Relaxed structures: CsHg2InSe4

In CsHg2InSe4, one Se atom in 16 was replaced by S or As. All runs used one cell of 32 atoms, in which the atoms and the lattice relaxed.

S substituting for Se in CsHg2InSe4 (I222), 1 in 16, relaxed in HSE06:
32
Lattice="-6.8657 -8.6584 0.0047 -6.8889 8.6773 -0.0017 6.8793 -0.0059 -9.6097" pbc="T T T"
Cs -6.829 0.03 -9.572
Se -1.951 -5.828 -8.061
Se -4.906 -2.843 -8.052
Se 1.958 -2.841 -8.053
Se -1.972 2.849 -8.067
Hg 0.004 -4.337 -7.968
Hg -0.008 4.334 -7.962
Hg 3.448 0.002 -6.456
Se -1.513 -1.447 -6.357
Hg -3.491 0.013 -6.407
Se 1.485 1.493 -6.361
Se -1.481 7.187 -6.36
S -5.384 1.402 -6.296
Cs -3.425 -4.321 -4.801
In -6.846 0.023 -4.827
In -0.002 0.015 -4.806
Cs -3.494 4.293 -4.831
Se -5.393 -1.478 -3.256
Se -8.337 1.512 -3.285
Se -5.401 7.194 -3.273
Hg -10.297 0.017 -3.188
Se -1.472 1.5 -3.239
Hg -3.425 0 -3.136
Hg -6.873 -4.322 -1.651
Se -4.907 -5.806 -1.552
Se -8.838 -2.838 -1.558
Hg -6.884 4.355 -1.637
Se -1.945 -2.818 -1.532
Se -4.936 2.848 -1.547
In -3.433 -4.316 0.003
Cs -6.893 0.01 -0.003
In -3.444 4.332 -0.004

S substituting for Se in CsHg2InSe4 (I222), 1 in 16, relaxed in PBEsol:
32
Lattice="-6.8137 -8.3458 0.012 -6.8372 8.3645 -0.0039 6.8311 -0.0005 -9.195" pbc="T T T"
Cs -6.768 0.037 -9.15
Se -1.935 -5.689 -7.653
Se 1.947 -2.659 -7.653
Se -1.954 2.674 -7.673
Hg 0.01 -4.181 -7.593
Se -4.861 -2.663 -7.645
Hg -0.005 4.183 -7.592
Hg -3.465 0.026 -6.158
Hg 3.421 -0.001 -6.201
Se -1.503 -1.459 -6.134
S -5.349 1.434 -6.074
Se 1.475 1.517 -6.137
Se -1.469 6.849 -6.13
Cs -3.39 -4.161 -4.587
In -6.793 0.028 -4.614
In -0.001 0.02 -4.596
Cs -3.471 4.136 -4.624
Se -5.353 -1.499 -3.064
Se -8.271 1.534 -3.084
Se -5.363 6.862 -3.08
Hg -10.218 0.017 -3.017
Hg -3.395 -0.001 -2.969
Se -1.458 1.523 -3.041
Hg -6.82 -4.162 -1.607
Hg -6.83 4.201 -1.592
Se -4.866 -5.667 -1.537
Se -8.778 -2.663 -1.545
Se -1.928 -2.635 -1.511
Se -4.897 2.668 -1.53
In -3.406 -4.158 0.003
Cs -6.84 0.006 -0.003
In -3.415 4.174 -0.006

S substituting for Se in CsHg2InSe4 (I222), 1 in 16, relaxed in r2SCAN:
32
Lattice="-6.8759 -8.5476 0.0083 -6.8965 8.5641 -0.0004 6.8917 -0.0034 -9.3882" pbc="T T T"
Cs -6.826 0.031 -9.344
Se -1.97 2.776 -7.857
Se -1.945 -5.79 -7.844
Hg 0.014 -4.29 -7.768
Se -4.912 -2.778 -7.836
Se 1.959 -2.77 -7.844
Hg -0.004 4.273 -7.765
Hg -3.495 0.023 -6.273
Hg 3.452 -0.001 -6.316
Se -1.52 -1.455 -6.234
S -5.394 1.424 -6.178
Se 1.492 1.508 -6.237
Se -1.485 7.055 -6.231
Cs -3.422 -4.262 -4.686
In -6.855 0.024 -4.715
In -0.003 0.019 -4.694
Cs -3.501 4.238 -4.715
Se -5.396 -1.491 -3.159
Se -8.349 1.526 -3.181
Se -5.404 7.069 -3.172
Hg -10.31 0.018 -3.1
Hg -3.43 0.004 -3.054
Se -1.475 1.516 -3.137
Hg -6.881 -4.265 -1.62
Hg -6.889 4.299 -1.604
Se -4.914 -5.762 -1.54
Se -8.851 -2.773 -1.544
Se -1.942 -2.746 -1.515
Se -4.943 2.774 -1.53
In -3.436 -4.259 0.003
Cs -6.902 0.006 -0.005
In -3.444 4.272 0

As substituting for Se in CsHg2InSe4 (I222), 1 in 16, spin-polarized, relaxed in HSE06:
32
Lattice="-6.9124 -8.7122 -0.0053 -6.8671 8.6752 0.0318 6.9077 -0.002 -9.6501" pbc="T T T"
Cs 0.008 -0.016 -9.616
In -3.409 4.309 -9.591
Se -1.938 -5.862 -8.094
Se -4.907 -2.866 -8.125
Se 1.978 -2.859 -8.092
Hg 0.027 -4.367 -7.97
Se -1.91 2.859 -8.022
Hg 0.046 4.356 -7.987
Hg -3.473 -0.05 -6.495
Hg 3.478 0.034 -6.467
Se -1.488 -1.562 -6.388
As -5.405 1.54 -6.351
Se 1.484 1.478 -6.371
Se -1.401 7.255 -6.369
In -0.013 -0.053 -4.873
Cs -3.471 -4.376 -4.812
In -6.864 0.018 -4.751
Cs -3.331 4.432 -4.797
Se -1.514 1.443 -3.338
Se -5.396 7.162 -3.26
Se -5.434 -1.536 -3.192
Hg -3.446 -0.082 -3.184
Se -8.406 1.448 -3.186
Hg -10.362 -0.044 -3.134
Hg -6.877 -4.367 -1.609
Se -1.983 -2.896 -1.562
Se -4.895 2.842 -1.556
Hg -6.873 4.31 -1.627
Se -4.934 -5.878 -1.499
Se -8.842 -2.881 -1.539
Cs -0.069 -0.034 -0.117
In -10.33 -4.377 -0.004

As substituting for Se in CsHg2InSe4 (I222), 1 in 16, spin-polarized, relaxed in PBEsol:
32
Lattice="-6.8519 -8.3868 0.0067 -6.8165 8.3586 0.0387 6.8659 -0.0037 -9.2226" pbc="T T T"
Cs 0.015 -0.01 -9.183
In -3.364 4.158 -9.149
Se -1.9 -5.725 -7.651
Se -4.843 -2.693 -7.704
Se 1.985 -2.662 -7.685
Hg 0.061 -4.213 -7.565
Se -1.894 2.676 -7.591
Hg 0.056 4.189 -7.594
Se -1.482 -1.574 -6.156
Hg -3.456 -0.037 -6.244
Hg 3.458 0.028 -6.208
Se 1.478 1.499 -6.14
As -5.355 1.584 -6.107
Se -1.389 6.904 -6.119
In -0.013 -0.048 -4.658
Cs -3.443 -4.208 -4.588
Cs -3.324 4.254 -4.577
In -6.798 0.041 -4.535
Se -1.487 1.473 -3.13
Se -5.362 6.825 -3.053
Se -5.388 -1.545 -2.995
Hg -3.411 -0.07 -3.016
Hg -10.279 -0.035 -2.95
Se -8.338 1.482 -2.984
Hg -6.815 -4.203 -1.552
Hg -6.812 4.15 -1.573
Se -4.884 -5.735 -1.473
Se -8.768 -2.698 -1.506
Se -1.956 -2.711 -1.536
Se -4.853 2.651 -1.544
Cs -0.045 -0.03 -0.077
In -3.384 4.16 0.002

As substituting for Se in CsHg2InSe4 (I222), 1 in 16, spin-polarized, relaxed in r2SCAN:
32
Lattice="-6.9151 -8.5912 0.0089 -6.8847 8.5666 0.0239 6.9227 0.0038 -9.4252" pbc="T T T"
Cs 0.011 -0.001 -9.389
In -3.415 4.27 -9.373
Se -1.929 -5.798 -7.867
Se -4.908 -2.785 -7.906
Se 1.991 -2.767 -7.881
Hg 0.028 -4.276 -7.771
Se -1.915 2.798 -7.819
Hg 0.042 4.308 -7.796
Hg -3.479 -0.038 -6.352
Se -1.491 -1.566 -6.253
Hg 3.484 0.028 -6.32
Se 1.495 1.495 -6.243
As -5.403 1.564 -6.23
Se -1.415 7.123 -6.237
In -0.007 -0.045 -4.753
Cs -3.475 -4.309 -4.692
Cs -3.355 4.362 -4.691
In -6.864 0.035 -4.64
Se -1.509 1.467 -3.229
Se -5.407 7.042 -3.162
Se -5.433 -1.537 -3.094
Hg -3.442 -0.072 -3.095
Se -8.417 1.476 -3.09
Hg -10.371 -0.033 -3.044
Hg -6.889 -4.309 -1.577
Se -4.912 2.77 -1.554
Hg -6.887 4.256 -1.603
Se -4.941 -5.828 -1.486
Se -8.849 -2.803 -1.515
Se -1.974 -2.818 -1.541
Cs -0.053 -0.025 -0.08
In -3.429 4.275 -0.007
